Crystal record: Ba3Mn2Se8 (R-3m)

This crystal was derived from Ba3Mn2O8 (R-3m) by replacing O by Se.

The geometry is from PBEsol (VASP, 520 eV cutoff) under symmetry constraints. Single-point runs followed with r2SCAN (GPAW).

Computing times, on virtual CPUs of a shared server
Method | k-points | One run
PBEsol (VASP) | 6×6×6 | not given
r2SCAN (GPAW) | 6×6×6 | 77 min on 8 CPUs
One run is the wall time to compute the 13-atom cell from scratch, at fixed geometry with those k-points, plus any analysis of its bands, orbitals and charges, which differs between methods.

A machine-learned potential finds that this structure, once disturbed, distorts and gains at least 16 meV per atom. The density of states is a broadened average over interpolated bands, and can be 20% or more from the value at the Fermi level itself. The formation energy's elemental references include antiferromagnetic fcc Mn. Bulk Ba3Mn2Se8 was computed with parallel spins. At its relaxed geometry under PBEsol, one antiparallel start ends within 15 meV per magnetic atom, so the true order is left open.

The crystal is trigonal, R-3m (No. 166, hexagonal axes), with a = 6.714 Å, c = 27.343 Å. Its sites are Se 6c (0, 0, 0.3271), 18h (0.1579, 0.3159, 0.1063); Mn 6c (0, 0, 0.4079); Ba 3a (0, 0, 0), 6c (0, 0, 0.2128).

Property | Method and value
Formation energy (eV/atom) | PBEsol gives −1.030
Spin moment per atom (μB) | PBEsol gives 0.31, r2SCAN gives 0.31
Volume per atom (Å³) | PBEsol gives 27.37
Density of states within 0.4 eV of E_F (states/eV per atom) | PBEsol gives 0.44, r2SCAN gives 0.36

It has no band gap in PBEsol, and the states at the Fermi level are mainly Mn d and Se p.